Computed properties of Nb6MoSn (Pm-3)

The starting structure is a calculated one from the Alexandria database (agm003765547).

How was it computed?
Structure relaxed by r2SCAN in our DFT code. Relaxed separately: PBEsol (our DFT code), the machine-learned potential PET-OMAD-S and LAK (VASP).

Computing times, on virtual CPUs of a shared AMD EPYC server
Method | k-points | One run
r2SCAN (our DFT code) | 7×7×7 | 34 s on 1 CPU
PBEsol (our DFT code) | 7×7×7 | 20 s on 1 CPU
OFR2 (VASP) | 7×7×7 | not given
LAK (VASP) | 7×7×7 | not given
HSE06 (our DFT code) | 6×6×6 | 51 s on 4 CPUs
PET-OMAD-S | n/a | under 1 s on 1 CPU
One run is the wall time to compute the 8-atom cell from scratch, at fixed geometry with those k-points, plus any analysis of its bands, orbitals and charges, which differs between methods.

The resistivity is only the part that phonons cause in a perfect, ordered crystal, by the Boltzmann equation with harmonic phonons and no thermal expansion. In tests, half of 74 compounds measured 1.1 to 2 times r2SCAN's value, or 1.2 to 2.1 times PBEsol's, in part from their defects. A quarter measured more, carbides often several times as much, and a few about a third less than was computed. The density of states is a broadened average over interpolated bands, and can be 20% or more from the value at the Fermi level itself.

Where are the atoms?
Cubic, Pm-3 (No. 200), with a = 5.252 Å
Nb 6f (0, 1/2, 0.241)
Mo 1a (0, 0, 0)
Sn 1b (1/2, 1/2, 1/2)

What does the calculation predict?
Property | r2SCAN | PBEsol | PET-OMAD-S | LAK
Formation energy (eV/atom) | −0.136 | −0.130 | −0.066 | −0.114
Volume per atom (Å³) | 18.11 | 17.66 | 17.77 | 19.19
Resistivity from phonons at 300 K (mean over directions), in μΩ cm | 55.8 | 50.9 | n/a | n/a
Bulk modulus (GPa) | n/a | 192 | 163 | n/a
Density of states at E_F (states/eV per atom) | 0.61 | 0.67 | n/a | 0.62
Shear modulus (GPa) | n/a | 73 | 43 | n/a
Debye temperature from elasticity (K) | n/a | 365 | 280 | n/a
Highest phonon at Γ (cm⁻¹) | n/a | 256 | 237 | n/a

It has no band gap in r2SCAN, and the states at the Fermi level are mainly Nb d. It has none in HSE06 either.

What is known of its stability?
At 0 K, r2SCAN finds no imaginary vibration in a supercell of 64 atoms.